Relaxed structures: Ti6Ga2N

In Ti6Ga2N, every N atom was replaced by C or O. Each began in the structure of Ti6Ga2N, and the atoms and the lattice relaxed within its symmetry.

Ti6Ga2N (I4/mmm), relaxed in r2SCAN (VASP):
{"group": "I4/mmm", "cell": {"a": 5.824, "c": 7.875}, "sites": [["Ga", "4d", 0, 0.5, 0.25], ["N", "2a", 0, 0, 0], ["Ti", "4e", 0, 0, 0.266], ["Ti", "8h", 0.2485, 0.2485, 0.5]]}

Ti6Ga2N (I4/mmm), relaxed in HSE06 (our DFT code):
{"group": "I4/mmm", "cell": {"a": 5.795, "c": 7.865}, "sites": [["Ga", "4d", 0, 0.5, 0.25], ["N", "2a", 0, 0, 0], ["Ti", "4e", 0, 0, 0.2673], ["Ti", "8h", 0.2486, 0.2486, 0.5]]}

Ti6Ga2O (Fm-3m), relaxed in PBEsol (our DFT code):
{"group": "Fm-3m", "cell": {"a": 8.028}, "sites": [["Ga", "8c", 0.25, 0.25, 0.25], ["O", "4a", 0, 0, 0], ["Ti", "24e", 0, 0, 0.2589]]}
